Relaxed structures: Au5Zn3

Biaxial strain was applied to Au5Zn3 in the (001) plane. Positive strain is tensile. The atoms and the rest of the lattice relaxed, so that the only stress is the imposed one.

Au5Zn3 (P4/mmm), relaxed in r2SCAN+D4:
{"group": "P4/mmm", "cell": {"a": 3.222, "c": 12.27}, "sites": [["Au", "1a", 0, 0, 0], ["Au", "2g", 0, 0, 0.2366], ["Au", "2h", 0.5, 0.5, 0.3831], ["Zn", "1b", 0, 0, 0.5], ["Zn", "2h", 0.5, 0.5, 0.1237]]}

Au5Zn3 (P4/mmm), +0.5% biaxial strain in the (001) plane, relaxed in r2SCAN:
{"group": "P4/mmm", "cell": {"a": 3.254, "c": 12.213}, "sites": [["Au", "1a", 0, 0, 0], ["Au", "2g", 0, 0, 0.2368], ["Au", "2h", 0.5, 0.5, 0.383], ["Zn", "1b", 0, 0, 0.5], ["Zn", "2h", 0.5, 0.5, 0.1246]]}

Au5Zn3 (P4/mmm), +0.5% biaxial strain in the (001) plane, relaxed in PBEsol:
{"group": "P4/mmm", "cell": {"a": 3.228, "c": 12.121}, "sites": [["Au", "1a", 0, 0, 0], ["Au", "2g", 0, 0, 0.2376], ["Au", "2h", 0.5, 0.5, 0.3826], ["Zn", "1b", 0, 0, 0.5], ["Zn", "2h", 0.5, 0.5, 0.1245]]}

Au5Zn3 (P4/mmm), +0.5% biaxial strain in the (001) plane, relaxed in r2SCAN+D4:
{"group": "P4/mmm", "cell": {"a": 3.238, "c": 12.184}, "sites": [["Au", "1a", 0, 0, 0], ["Au", "2g", 0, 0, 0.2369], ["Au", "2h", 0.5, 0.5, 0.383], ["Zn", "1b", 0, 0, 0.5], ["Zn", "2h", 0.5, 0.5, 0.1243]]}

Au5Zn3 (P4/mmm), +0.5% biaxial strain in the (001) plane, relaxed in HSE06:
{"group": "P4/mmm", "cell": {"a": 3.268, "c": 12.262}, "sites": [["Au", "1a", 0, 0, 0], ["Au", "2g", 0, 0, 0.2379], ["Au", "2h", 0.5, 0.5, 0.3824], ["Zn", "1b", 0, 0, 0.5], ["Zn", "2h", 0.5, 0.5, 0.1253]]}

Au5Zn3 (P4/mmm), +1% biaxial strain in the (001) plane, relaxed in r2SCAN:
{"group": "P4/mmm", "cell": {"a": 3.27, "c": 12.133}, "sites": [["Au", "1a", 0, 0, 0], ["Au", "2g", 0, 0, 0.237], ["Au", "2h", 0.5, 0.5, 0.3828], ["Zn", "1b", 0, 0, 0.5], ["Zn", "2h", 0.5, 0.5, 0.1252]]}

Au5Zn3 (P4/mmm), +1% biaxial strain in the (001) plane, relaxed in PBEsol:
{"group": "P4/mmm", "cell": {"a": 3.245, "c": 12.045}, "sites": [["Au", "1a", 0, 0, 0], ["Au", "2g", 0, 0, 0.2378], ["Au", "2h", 0.5, 0.5, 0.3824], ["Zn", "1b", 0, 0, 0.5], ["Zn", "2h", 0.5, 0.5, 0.1251]]}

Au5Zn3 (P4/mmm), +1% biaxial strain in the (001) plane, relaxed in r2SCAN+D4:
{"group": "P4/mmm", "cell": {"a": 3.254, "c": 12.104}, "sites": [["Au", "1a", 0, 0, 0], ["Au", "2g", 0, 0, 0.2371], ["Au", "2h", 0.5, 0.5, 0.3828], ["Zn", "1b", 0, 0, 0.5], ["Zn", "2h", 0.5, 0.5, 0.1249]]}

Au5Zn3 (P4/mmm), +1% biaxial strain in the (001) plane, relaxed in HSE06:
{"group": "P4/mmm", "cell": {"a": 3.284, "c": 12.179}, "sites": [["Au", "1a", 0, 0, 0], ["Au", "2g", 0, 0, 0.238], ["Au", "2h", 0.5, 0.5, 0.3823], ["Zn", "1b", 0, 0, 0.5], ["Zn", "2h", 0.5, 0.5, 0.1256]]}

Au5Zn3 (P4/mmm), +1.5% biaxial strain in the (001) plane, relaxed in r2SCAN:
{"group": "P4/mmm", "cell": {"a": 3.286, "c": 12.063}, "sites": [["Au", "1a", 0, 0, 0], ["Au", "2g", 0, 0, 0.2373], ["Au", "2h", 0.5, 0.5, 0.3827], ["Zn", "1b", 0, 0, 0.5], ["Zn", "2h", 0.5, 0.5, 0.1258]]}

Au5Zn3 (P4/mmm), +1.5% biaxial strain in the (001) plane, relaxed in PBEsol:
{"group": "P4/mmm", "cell": {"a": 3.261, "c": 11.975}, "sites": [["Au", "1a", 0, 0, 0], ["Au", "2g", 0, 0, 0.2381], ["Au", "2h", 0.5, 0.5, 0.3822], ["Zn", "1b", 0, 0, 0.5], ["Zn", "2h", 0.5, 0.5, 0.1256]]}

Au5Zn3 (P4/mmm), +1.5% biaxial strain in the (001) plane, relaxed in r2SCAN+D4:
{"group": "P4/mmm", "cell": {"a": 3.27, "c": 12.032}, "sites": [["Au", "1a", 0, 0, 0], ["Au", "2g", 0, 0, 0.2374], ["Au", "2h", 0.5, 0.5, 0.3826], ["Zn", "1b", 0, 0, 0.5], ["Zn", "2h", 0.5, 0.5, 0.1255]]}

Au5Zn3 (P4/mmm), +1.5% biaxial strain in the (001) plane, relaxed in HSE06:
{"group": "P4/mmm", "cell": {"a": 3.3, "c": 12.094}, "sites": [["Au", "1a", 0, 0, 0], ["Au", "2g", 0, 0, 0.2383], ["Au", "2h", 0.5, 0.5, 0.3821], ["Zn", "1b", 0, 0, 0.5], ["Zn", "2h", 0.5, 0.5, 0.1259]]}

Au5Zn3 (P4/mmm), +1.5% biaxial strain in the (001) plane, other dimensions held, relaxed in r2SCAN:
{"group": "P4/mmm", "cell": {"a": 3.286, "c": 12.302}, "sites": [["Au", "1a", 0, 0, 0], ["Au", "2g", 0, 0, 0.2365], ["Au", "2h", 0.5, 0.5, 0.3833], ["Zn", "1b", 0, 0, 0.5], ["Zn", "2h", 0.5, 0.5, 0.1252]]}

Au5Zn3 (P4/mmm), +1.5% biaxial strain in the (001) plane, other dimensions held, relaxed in PBEsol:
{"group": "P4/mmm", "cell": {"a": 3.261, "c": 12.207}, "sites": [["Au", "1a", 0, 0, 0], ["Au", "2g", 0, 0, 0.2374], ["Au", "2h", 0.5, 0.5, 0.3827], ["Zn", "1b", 0, 0, 0.5], ["Zn", "2h", 0.5, 0.5, 0.1252]]}

Au5Zn3 (P4/mmm), +1.5% biaxial strain in the (001) plane, other dimensions held, relaxed in r2SCAN+D4:
{"group": "P4/mmm", "cell": {"a": 3.27, "c": 12.271}, "sites": [["Au", "1a", 0, 0, 0], ["Au", "2g", 0, 0, 0.2366], ["Au", "2h", 0.5, 0.5, 0.3832], ["Zn", "1b", 0, 0, 0.5], ["Zn", "2h", 0.5, 0.5, 0.1249]]}

Au5Zn3 (P4/mmm), +1.5% biaxial strain in the (001) plane, other dimensions held, relaxed in HSE06:
{"group": "P4/mmm", "cell": {"a": 3.3, "c": 12.336}, "sites": [["Au", "1a", 0, 0, 0], ["Au", "2g", 0, 0, 0.2377], ["Au", "2h", 0.5, 0.5, 0.3826], ["Zn", "1b", 0, 0, 0.5], ["Zn", "2h", 0.5, 0.5, 0.1258]]}
